Tetragonal Mn2CoP from first principles

The starting structure is that of Fe2NiP (I-4), with Ni replaced by Co, and Fe replaced by Mn.

Method
VASP relaxed the atoms and the lattice in PBE, with PBE PAW potentials (P, Mn_pv, Co), a 520 eV cutoff, Gaussian smearing of 0.1 eV and 6×6×6 k-points along the computed cell's own vectors. The spins are collinear and spin–orbit coupling is left out, so no moment has an orbital part. An atom's moment is the part within a sphere round it, so the atoms' moments needn't add up to the cell's. In a test, such moments on V to Ni lay typically 0.2 to 0.4 μB from measured ordered moments. In a test, a search of spin orders like the one below ended with antiparallel spins for three in four known antiferromagnets, and with parallel ones for seven in eight ferromagnets.

Computing times, on virtual CPUs of a shared server
Method | k-points | Work | Runs | Total CPU time
PBE (VASP) | 6×6×6 | 1 cell of 16 atoms, relaxed | 7 | 7.1 h
A total includes any relaxation, mostly from another method's geometry, and further runs for band edges, spin states, other properties or references, whose cells and meshes can differ.

The PBE formation energy is against the pure elements, each relaxed by the same method, and has no fitted corrections. In a test on known compounds, such values lay typically 0.05 eV per atom from measured enthalpies, and over 0.18 in one case of ten. It doesn't show whether the crystal is stable against other compounds.

Structure
The crystal is tetragonal, I-4 (No. 82), with a = 9.113 Å, c = 4.498 Å. These and the sites are of the conventional cell, and the computed one has 16 atoms.

Element | Site | Position | Spin moment in PBE (μB)
P | 8g | 0.5622, 0.2048, 0.0087 | −0.09
Mn | 8g | 0.0797, 0.1169, 0.2371 | 2.92
Mn | 8g | 0.0450, 0.6328, 0.0146 | 2.15
Co | 8g | 0.3436, 0.2833, 0.2542 | 1.10

Results
Property | Method and value
Net spin moment of the 16-atom cell | PBE gives 24.38 μB
Formation energy | PBE gives −0.357 eV/atom
Volume | PBE gives 11.67 Å³ per atom

In PBE the state given has parallel spins, and no gap or one of under 0.1 eV. Its spins started with sizes of 4 μB on Mn and 2.5 μB on Co. The crystal was first relaxed from a start with parallel spins, and two other patterns of signs were then tried at that geometry. The first state is the one given. The nearest other had antiparallel spins that cancel, and lay within 1 meV per atom of Co or Mn of it, above or below. So small a difference leaves the true order open. The relaxation kept the symmetry of the atoms and their starting spins. Any distortions of under 0.02 Å were then averaged out.